Relaxed structures: SrSb2O6

One point defect at a time was put into SrSb2O6: O vacancy; O interstitial; Sr interstitial. The perfect cell has 27 atoms. Its lattice was held, and the atoms relaxed.

A neutral O interstitial in SrSb2O6 (P-31m), 27-atom cell, relaxed in PBEsol (VASP):
28
Lattice="2.6522 4.5938 -5.3783 2.6522 -4.5938 -5.3783 -5.3044 0 -5.3783" pbc="T T T"
O -1.627 2.843 -12.393
O 0.295 -1.936 -11.885
O 1.551 -1.21 -11.886
Sr -0.118 0.229 -10.73
O 1.616 -2.772 -9.314
O -1.016 -1.675 -9.272
O -3.3 0.005 -9.295
O 1.981 0.055 -9.272
O 1.668 2.873 -9.295
O -1.063 1.867 -8.987
Sb 0.008 -2.987 -8.157
Sb -2.648 -1.534 -8.158
Sb 2.605 -1.488 -8.157
Sb 2.675 1.54 -8.158
Sb -2.793 1.498 -8.081
Sb 0.122 3.181 -8.082
O 0.885 -4.449 -7.11
O 3.432 -2.978 -7.11
O 0.938 -1.599 -7.063
O -1.642 -2.847 -7.033
O -2.061 -0.019 -7.003
O 3.308 0.012 -7.032
O 1.069 1.789 -7.003
Sr -0.035 0.086 -5.464
Sr -5.275 -0.026 -5.414
O 1.665 -2.858 -3.901
O -3.296 0.037 -3.843
O 1.638 2.886 -3.843

A neutral Sr interstitial in SrSb2O6 (P-31m), 27-atom cell, relaxed in PBEsol (VASP):
{"group": "R3", "cell": {"a": 9.188, "c": 16.135}, "sites": [["O", "9b", 0.0854, 0.2091, 0.8909], ["O", "9b", 0.0862, 0.5206, 0.8995], ["O", "9b", 0.0974, 0.2139, 0.5603], ["O", "9b", 0.1715, 0.4497, 0.7388], ["O", "9b", 0.1994, 0.082, 0.4245], ["O", "9b", 0.2108, 0.0899, 0.7554], ["Sb", "3a", 0, 0, 0.1325], ["Sb", "3a", 0, 0, 0.5016], ["Sb", "3a", 0, 0, 0.8224], ["Sb", "9b", 0.0027, 0.3298, 0.4916], ["Sr", "3a", 0, 0, 0.3104], ["Sr", "9b", 0.0235, 0.6858, 0.6594]]}
